Ta3W2Ti (P4/mmm)

This crystal was built from Ta3W2Mo (P4/mmm) by replacing Mo by Ti.

Method
We optimised the atoms and lattice with plane-wave r2SCAN in our DFT code, keeping the symmetry. For comparison we relaxed it with PBEsol (our DFT code).

Computing times, on virtual CPUs of a shared AMD EPYC server
Method | k-points | One run
r2SCAN (our DFT code) | 12×12×4 | 42 s on 1 CPU
PBEsol (our DFT code) | 12×12×4 | 36 s on 1 CPU
rSCAN (VASP) | 12×12×4 | not given
HSE06 (our DFT code) | 10×10×3 | 43 s on 4 CPUs
PBEsol+DMFT (w2dynamics) | 12×12×4 | not given
One run is the wall time to compute the 6-atom cell from scratch, at fixed geometry with those k-points, plus any analysis of its bands, orbitals and charges, which differs between methods. DMFT's k-points and times are for primitive cells, which can have fewer atoms, and one run covers its bands and all the iterations of its loop.

The plasma energy is the unscreened one, from the bands' slopes on the Fermi surface, which was sampled on a fine grid of its own, and not on the k-mesh. It is not the plasmon's energy, which is shifted by transitions between bands. Among metals that have been measured, Drude fits to optical data mostly come within 10% of such values for simple and noble metals. They are up to about 40% lower for transition metals and their compounds, and lower still for strongly correlated ones. The mean over directions is a root mean square, and can be far from the value in any one direction: here the values in the basal plane and along c differ by a factor of up to 1.7. Spin-orbit coupling can matter with Ta and W: in tests on metals with 5d elements, it lowered the plasma energy by 5% typically and 17% at most. The resistivity is only the part that phonons cause in a perfect, ordered crystal, by the Boltzmann equation with harmonic phonons and no thermal expansion. In tests, half of 74 compounds measured 1.1 to 2 times r2SCAN's value, or 1.2 to 2.1 times PBEsol's, in part from their defects. A quarter measured more, carbides often several times as much, and a few about a third less than was computed. Spin-orbit coupling is left out, and can matter with Ta or W: in tests with Ta, W, Re, Ir and Pt, leaving it out put the resistivity 4 to 36% low. The mean over directions is the inverse of the mean conductivity, and is near a polycrystal's value.

Properties
Method | Formation energy (eV/atom) | Volume per atom (Å³) | Resistivity from phonons at 300 K (mean over directions), in μΩ cm | Drude plasma energy (mean over directions), in eV
r2SCAN | −0.030 | 17.08 | 29.4 | 5.87
PBEsol | −0.035 | 16.71 | 23.8 | 6.11

It has no band gap in r2SCAN, and the states at the Fermi level are mainly Ta d, Ti d and W d. It has none in HSE06 either. Dynamical mean-field theory (PBEsol+DMFT in w2dynamics; U = 3.7 eV and J = 0.57 eV on Ti d) describes the paramagnet at 600 K. Such results depend on U and J. The paramagnet is a Fermi liquid. It has a mass enhancement of 1.1 and no large unscreened d moment.

Stability
At 0 K, r2SCAN finds no imaginary vibration in a supercell of 192 atoms.

Structure
{"space_group": "P4/mmm (No. 123)", "abc_angstrom": [3.24, 3.24, 9.762], "angles": [90, 90, 90], "sites": [["Ti", "1d", 0.5, 0.5, 0.5], ["Ta", "1a", 0, 0, 0], ["Ta", "2g", 0, 0, 0.3237], ["W", "2h", 0.5, 0.5, 0.1674]]}